Relaxed structures: Al2Se3

One point defect at a time was put into Al2Se3: Se vacancy (site 2 of 3); Al interstitial; H interstitial. The perfect cell has 45 atoms. Its lattice was held, and the atoms relaxed.

Al2Se3 (P3m1), relaxed in r2SCAN+D3(BJ):
{"group": "P3m1", "cell": {"a": 3.745, "c": 9.403}, "sites": [["Al", "1a", 0, 0, 0.0117], ["Al", "1b", "1/3", "2/3", 0.6011], ["Se", "1a", 0, 0, 0.7646], ["Se", "1b", "1/3", "2/3", 0.1267], ["Se", "1c", "2/3", "1/3", 0.4701]]}

Al2Se3 (P3m1), relaxed in rVV10:
{"group": "P3m1", "cell": {"a": 3.815, "c": 9.45}, "sites": [["Al", "1a", 0, 0, 0.0141], ["Al", "1b", "1/3", "2/3", 0.5989], ["Se", "1a", 0, 0, 0.764], ["Se", "1b", "1/3", "2/3", 0.1308], ["Se", "1c", "2/3", "1/3", 0.4664]]}

Al2Se3 (P3m1), relaxed in r2SCAN+D3(BJ)-ATM:
{"group": "P3m1", "cell": {"a": 3.749, "c": 9.447}, "sites": [["Al", "1a", 0, 0, 0.0108], ["Al", "1b", "1/3", "2/3", 0.6018], ["Se", "1a", 0, 0, 0.7648], ["Se", "1b", "1/3", "2/3", 0.1253], ["Se", "1c", "2/3", "1/3", 0.4716]]}

A neutral Se vacancy (site 2 of 3) in Al2Se3 (P3m1), 45-atom cell, relaxed in r2SCAN+D3(BJ):
{"group": "R3m", "cell": {"a": 11.236, "c": 28.209}, "sites": [["Al", "3a", 0, 0, 0.0198], ["Al", "3a", 0, 0, 0.353], ["Al", "3a", 0, 0, 0.6852], ["Al", "9b", 0.0973, 0.1945, 0.2162], ["Al", "9b", 0.1101, 0.555, 0.5493], ["Al", "9b", 0.1108, 0.5554, 0.2157], ["Al", "18c", 0.0011, 0.3322, 0.0198], ["Se", "3a", 0, 0, 0.5108], ["Se", "3a", 0, 0, 0.8447], ["Se", "9b", 0.1098, 0.5549, 0.2982], ["Se", "9b", 0.1102, 0.2204, 0.2984], ["Se", "9b", 0.1107, 0.2214, 0.9653], ["Se", "9b", 0.2214, 0.1107, 0.0639], ["Se", "9b", 0.2218, 0.4436, 0.3957], ["Se", "9b", 0.2221, 0.4441, 0.0638], ["Se", "18c", 0.0005, 0.3266, 0.1786]]}

A neutral Se vacancy (site 2 of 3) in Al2Se3 (P3m1), 45-atom cell, relaxed in rVV10:
{"group": "R3m", "cell": {"a": 11.444, "c": 28.351}, "sites": [["Al", "3a", 0, 0, 0.0205], ["Al", "3a", 0, 0, 0.3534], ["Al", "3a", 0, 0, 0.6859], ["Al", "9b", 0.0974, 0.1947, 0.2152], ["Al", "9b", 0.11, 0.555, 0.5484], ["Al", "9b", 0.1107, 0.5553, 0.215], ["Al", "18c", 0.0013, 0.336, 0.6873], ["Se", "3a", 0, 0, 0.5096], ["Se", "3a", 0, 0, 0.8432], ["Se", "9b", 0.1097, 0.5549, 0.2985], ["Se", "9b", 0.1103, 0.2207, 0.2985], ["Se", "9b", 0.1106, 0.2212, 0.9655], ["Se", "9b", 0.2211, 0.1105, 0.0653], ["Se", "9b", 0.2217, 0.4433, 0.3969], ["Se", "9b", 0.2222, 0.4443, 0.0651], ["Se", "18c", 0.0003, 0.3269, 0.1771]]}

A neutral Se vacancy (site 2 of 3) in Al2Se3 (P3m1), 45-atom cell, relaxed in r2SCAN+D3(BJ)-ATM:
{"group": "R3m", "cell": {"a": 11.248, "c": 28.34}, "sites": [["Al", "3a", 0, 0, 0.0247], ["Al", "3a", 0, 0, 0.3594], ["Al", "3a", 0, 0, 0.6927], ["Al", "9b", 0.0974, 0.1948, 0.5564], ["Al", "9b", 0.1101, 0.555, 0.8894], ["Al", "9b", 0.1108, 0.5554, 0.5558], ["Al", "18c", 0.0011, 0.3356, 0.026], ["Se", "3a", 0, 0, 0.185], ["Se", "3a", 0, 0, 0.851], ["Se", "9b", 0.1098, 0.5549, 0.6379], ["Se", "9b", 0.1102, 0.2204, 0.6382], ["Se", "9b", 0.1107, 0.2214, 0.3051], ["Se", "9b", 0.2215, 0.1107, 0.4032], ["Se", "9b", 0.2218, 0.4437, 0.735], ["Se", "9b", 0.222, 0.4441, 0.4032], ["Se", "18c", 0.0005, 0.3266, 0.5189]]}

A neutral Al interstitial in Al2Se3 (P3m1), 45-atom cell, relaxed in r2SCAN+D3(BJ):
{"group": "R3m", "cell": {"a": 11.236, "c": 28.209}, "sites": [["Al", "3a", 0, 0, 0.219], ["Al", "3a", 0, 0, 0.3121], ["Al", "3a", 0, 0, 0.6622], ["Al", "3a", 0, 0, 0.9933], ["Al", "9b", 0.2065, 0.1032, 0.4588], ["Al", "9b", 0.2196, 0.4391, 0.7953], ["Al", "9b", 0.2204, 0.1102, 0.7999], ["Al", "18c", 0.0063, 0.3334, 0.6627], ["Se", "3a", 0, 0, 0.0762], ["Se", "3a", 0, 0, 0.4018], ["Se", "3a", 0, 0, 0.7449], ["Se", "9b", 0.1092, 0.2184, 0.5074], ["Se", "9b", 0.1097, 0.5548, 0.5101], ["Se", "9b", 0.1107, 0.2213, 0.1746], ["Se", "9b", 0.2129, 0.4259, 0.9593], ["Se", "9b", 0.2219, 0.4437, 0.2911], ["Se", "9b", 0.2221, 0.4441, 0.6221], ["Se", "18c", 0.0014, 0.3344, 0.4116]]}

A neutral Al interstitial in Al2Se3 (P3m1), 45-atom cell, relaxed in rVV10:
{"group": "R3m", "cell": {"a": 11.444, "c": 28.351}, "sites": [["Al", "3a", 0, 0, 0.2206], ["Al", "3a", 0, 0, 0.3153], ["Al", "3a", 0, 0, 0.6611], ["Al", "3a", 0, 0, 0.992], ["Al", "9b", 0.2085, 0.1042, 0.4604], ["Al", "9b", 0.2194, 0.4389, 0.7953], ["Al", "9b", 0.2201, 0.11, 0.8008], ["Al", "18c", 0.0002, 0.3397, 0.3284], ["Se", "3a", 0, 0, 0.0757], ["Se", "3a", 0, 0, 0.4037], ["Se", "3a", 0, 0, 0.7448], ["Se", "9b", 0.1093, 0.5547, 0.5112], ["Se", "9b", 0.1095, 0.219, 0.509], ["Se", "9b", 0.1108, 0.2216, 0.175], ["Se", "9b", 0.2141, 0.4281, 0.9584], ["Se", "9b", 0.2219, 0.4437, 0.6204], ["Se", "9b", 0.2219, 0.4438, 0.2892], ["Se", "18c", 0.0025, 0.3347, 0.4114]]}

A neutral Al interstitial in Al2Se3 (P3m1), 45-atom cell, relaxed in r2SCAN+D3(BJ)-ATM:
{"group": "R3m", "cell": {"a": 11.248, "c": 28.34}, "sites": [["Al", "3a", 0, 0, 0.0024], ["Al", "3a", 0, 0, 0.3335], ["Al", "3a", 0, 0, 0.5585], ["Al", "3a", 0, 0, 0.6511], ["Al", "9b", 0.206, 0.103, 0.7981], ["Al", "9b", 0.2197, 0.4393, 0.135], ["Al", "9b", 0.2204, 0.1102, 0.1395], ["Al", "18c", 0.0062, 0.3335, 0.0029], ["Se", "3a", 0, 0, 0.0847], ["Se", "3a", 0, 0, 0.416], ["Se", "3a", 0, 0, 0.7412], ["Se", "9b", 0.1091, 0.2182, 0.8467], ["Se", "9b", 0.1097, 0.5548, 0.8495], ["Se", "9b", 0.1105, 0.221, 0.5141], ["Se", "9b", 0.2126, 0.4253, 0.2994], ["Se", "9b", 0.2219, 0.4437, 0.6315], ["Se", "9b", 0.2221, 0.4441, 0.9625], ["Se", "18c", 0.0013, 0.3344, 0.7514]]}

A neutral H interstitial in Al2Se3 (P3m1), 45-atom cell, relaxed in r2SCAN+D3(BJ):
{"group": "R3m", "cell": {"a": 11.236, "c": 28.209}, "sites": [["Al", "9b", 0.0936, 0.5468, 0.5757], ["Al", "9b", 0.1099, 0.5549, 0.9137], ["Al", "9b", 0.1106, 0.2211, 0.5792], ["Al", "9b", 0.221, 0.1105, 0.4427], ["Al", "9b", 0.2214, 0.4429, 0.775], ["Al", "9b", 0.2219, 0.1109, 0.776], ["H", "3a", 0, 0, 0.0007], ["Se", "3a", 0, 0, 0.2902], ["Se", "3a", 0, 0, 0.6236], ["Se", "3a", 0, 0, 0.9488], ["Se", "9b", 0.1106, 0.2212, 0.7374], ["Se", "9b", 0.1107, 0.5553, 0.0712], ["Se", "9b", 0.1107, 0.5553, 0.7378], ["Se", "9b", 0.2166, 0.1083, 0.1907], ["Se", "9b", 0.2213, 0.1107, 0.8586], ["Se", "9b", 0.2219, 0.4438, 0.1918], ["Se", "18c", 0.0001, 0.3325, 0.9568]]}

A neutral H interstitial in Al2Se3 (P3m1), 45-atom cell, relaxed in rVV10:
{"group": "R3m", "cell": {"a": 11.444, "c": 28.351}, "sites": [["Al", "9b", 0.0927, 0.5463, 0.5761], ["Al", "9b", 0.1094, 0.5547, 0.9149], ["Al", "9b", 0.1105, 0.2211, 0.58], ["Al", "9b", 0.221, 0.1105, 0.442], ["Al", "9b", 0.2214, 0.4429, 0.7742], ["Al", "9b", 0.222, 0.111, 0.7751], ["H", "3a", 0, 0, 0.0021], ["Se", "3a", 0, 0, 0.2916], ["Se", "3a", 0, 0, 0.625], ["Se", "3a", 0, 0, 0.9495], ["Se", "9b", 0.1106, 0.2213, 0.7359], ["Se", "9b", 0.1107, 0.5553, 0.7363], ["Se", "9b", 0.1108, 0.5554, 0.0697], ["Se", "9b", 0.2159, 0.108, 0.1909], ["Se", "9b", 0.2215, 0.1108, 0.8587], ["Se", "9b", 0.2219, 0.4438, 0.192], ["Se", "18c", 0.0001, 0.3323, 0.9581]]}

A neutral H interstitial in Al2Se3 (P3m1), 45-atom cell, relaxed in r2SCAN+D3(BJ)-ATM:
{"group": "R3m", "cell": {"a": 11.248, "c": 28.34}, "sites": [["Al", "9b", 0.0936, 0.5468, 0.243], ["Al", "9b", 0.1099, 0.5549, 0.581], ["Al", "9b", 0.1106, 0.2211, 0.2465], ["Al", "9b", 0.2211, 0.1105, 0.1106], ["Al", "9b", 0.2215, 0.4429, 0.4428], ["Al", "9b", 0.2219, 0.1109, 0.4438], ["H", "3a", 0, 0, 0.6676], ["Se", "3a", 0, 0, 0.2907], ["Se", "3a", 0, 0, 0.6159], ["Se", "3a", 0, 0, 0.9572], ["Se", "9b", 0.1106, 0.2212, 0.4054], ["Se", "9b", 0.1106, 0.5553, 0.7392], ["Se", "9b", 0.1107, 0.5553, 0.4057], ["Se", "9b", 0.2167, 0.1083, 0.8582], ["Se", "9b", 0.2213, 0.1106, 0.5261], ["Se", "9b", 0.2219, 0.4438, 0.8593], ["Se", "18c", 0.0001, 0.3325, 0.6239]]}
